Computed properties of Pb4MgSSe4 (I4/m)

Pb4MgSSe4 was built from Pb4SnSSe4 (I4/m; itself made from PbSe by substitution) by replacing Sn by Mg.

How was it computed?
Structure relaxed by HSE06 in our DFT code. Relaxed separately: r2SCAN (our DFT code) and the machine-learned potential MACE-MPA-0.

Computing times, on virtual CPUs of a shared AMD EPYC server
Method | k-points | One run
HSE06 (our DFT code) | 3×3×3 | 50 s on 2 CPUs
HSE06 (VASP) | 3×3×3 | not given
r2SCAN (our DFT code) | 5×5×5 | 72 s on 1 CPU
LAK (VASP) | 5×5×5 | not given
TASK (GPAW) | 5×5×5 | not given
MACE-MPA-0 | n/a | under 1 s on 1 CPU
One run is the wall time to compute the 10-atom cell from scratch, at fixed geometry with those k-points, plus any analysis of its bands, orbitals and charges, which differs between methods. Semilocal runs correct the energies, forces and stresses of HSE06 (our DFT code) and HSE06 (VASP) for a coarse k-mesh, and a single run's time leaves them out.

A machine-learned potential finds that this structure, once disturbed, distorts and gains at least 9 meV per atom. Spin-orbit coupling is left out of the properties listed below, though the crystal holds Pb. The formation energy's elemental references include the S8 molecule. The HSE06 k-mesh is coarse, which can put its gap about 0.05 eV off.

Where are the atoms?
The crystal is tetragonal (I4/m). Its primitive cell in extended XYZ format, in Å:
10
Lattice="-4.7295 4.7295 3.0466 4.7295 -4.7295 3.0466 4.7295 4.7295 -3.0466" pbc="T T T"
S 0 0 0
Se 3.845 2.133 0
Se 0.885 2.596 3.047
Se 2.596 -0.885 3.047
Se 2.133 5.614 0
Mg 0 0 3.047
Pb -1.981 3.797 3.047
Pb 6.711 0.932 0
Pb 3.797 1.981 3.047
Pb 0.932 2.748 0

What does the calculation predict?
Band gap (eV): HSE06 gives 1.32, r2SCAN gives 1.17
Formation energy (eV/atom): HSE06 gives −0.732, r2SCAN gives −0.811, MACE-MPA-0 gives −0.671
Volume per atom (Å³): HSE06 gives 27.26, r2SCAN gives 27.34, MACE-MPA-0 gives 28.05
Bulk modulus (GPa): MACE-MPA-0 gives 43

In HSE06 the gap is indirect. TASK in the program GPAW disagrees on the band gap, giving 1.85 eV. PBEsol in our DFT code disagrees on the band gap, giving 0.70 eV.

What is known of its stability?
At 0 K, HSE06 finds it unstable, with imaginary vibration at the zone centre (down to 152i cm⁻¹).